Relaxed structures: HfTiN

One point defect at a time was put into HfTiN: N vacancy (next to 4 Hf and 2 Ti); Ti-on-Hf antisite. The perfect cell has 24 atoms. Its lattice was held, and the atoms relaxed.

A neutral Ti-on-Hf antisite in HfTiN (Cmmm), 24-atom cell, relaxed in PBE (VASP):
{"group": "Imm2", "cell": {"a": 7.036, "b": 12.607, "c": 7.544}, "sites": [["Hf", "2a", 0, 0, 0.2083], ["Hf", "2b", 0, 0.5, 0.2077], ["Hf", "2b", 0, 0.5, 0.7913], ["Hf", "4d", 0, 0.249, 0.208], ["Hf", "4d", 0, 0.2491, 0.7917], ["N", "2a", 0, 0, 0.5087], ["N", "2b", 0, 0.5, 0.4988], ["N", "4d", 0, 0.1226, 0.9959], ["N", "4d", 0, 0.2495, 0.4999], ["N", "4d", 0, 0.3746, 0.9993], ["Ti", "2a", 0, 0, 0.7953], ["Ti", "8e", 0.1983, 0.1237, 0.5037], ["Ti", "8e", 0.1996, 0.3754, 0.4964]]}
